Trigonal SrAl2HfO6 from first principles

SrAl2HfO6 was modelled from SrBi2HfO6 (R3) by replacing Bi by Al.

The geometry is from r2SCAN (our DFT code, 500 eV cutoff) under symmetry constraints. Values from the hybrid HSE06 (our DFT code), PBEsol (our DFT code) and the machine-learned potential MACE-MPA-0 follow a separate relaxation.

Computing times, on virtual CPUs of a shared AMD EPYC server
Method | k-points | One run
r2SCAN (our DFT code) | 5×5×5 | 35 s on 1 CPU
PBEsol (our DFT code) | 5×5×5 | 27 s on 1 CPU
SCAN (VASP) | 5×5×5 | not given
mBEEF (VASP) | 5×5×5 | not given
HSE06 (our DFT code) | 4×4×4 | 96 s on 1 CPU
HISS (our DFT code) | 3×3×3 | 54 s on 1 CPU
MACE-MPA-0 | n/a | under 1 s on 1 CPU
One run is the wall time to compute the 10-atom cell from scratch, at fixed geometry with those k-points, plus any analysis of its bands, orbitals and charges, which differs between methods. Semilocal runs correct the energies, forces and stresses of HSE06 (our DFT code) and HISS (our DFT code) for a coarse k-mesh, and a single run's time leaves them out.

The crystal is trigonal (R3). Its primitive cell in POSCAR format:
SrAl2HfO6
1.0
2.6159 1.5103 4.4498
-2.6159 1.5103 4.4498
0 -3.0205 4.4498
O Sr Hf Al
6 1 1 2
Direct
0.1532 0.5372 0.9279
0.5372 0.9279 0.1532
0.9279 0.1532 0.5372
0.4928 0.0627 0.5856
0.0627 0.5856 0.4928
0.5856 0.4928 0.0627
0.0283 0.0283 0.0283
0.4977 0.4977 0.4977
0.7853 0.7853 0.7853
0.2831 0.2831 0.2831

Hf has 6 O at 2.10 to 2.14 Å; Al has 6 O at 1.86 to 2.01 Å.

At 0 K, r2SCAN finds no imaginary vibration at the zone centre.

Property | r2SCAN | HSE06 | PBEsol | MACE-MPA-0
Band gap (eV) | 5.30 | 6.49 | 4.71 | n/a
Formation energy (eV/atom) | −3.354 | −3.178 | −3.155 | −3.228
Volume per atom (Å³) | 10.55 | 10.53 | 10.51 | 10.92
Mean static permittivity | n/a | n/a | 13.6 | n/a
Bulk modulus (GPa) | n/a | n/a | 166 | 154
Harmonic-mean electron mass (m_e) | 1.216 | n/a | 0.895 | n/a
Mean electronic permittivity | n/a | n/a | 4.06 | n/a
Shear modulus (GPa) | n/a | n/a | 96 | 87
Debye temperature from elasticity (K) | n/a | n/a | 578 | 553

In r2SCAN the gap is direct; the valence edge is mainly O p; the conduction edge is mainly Hf d.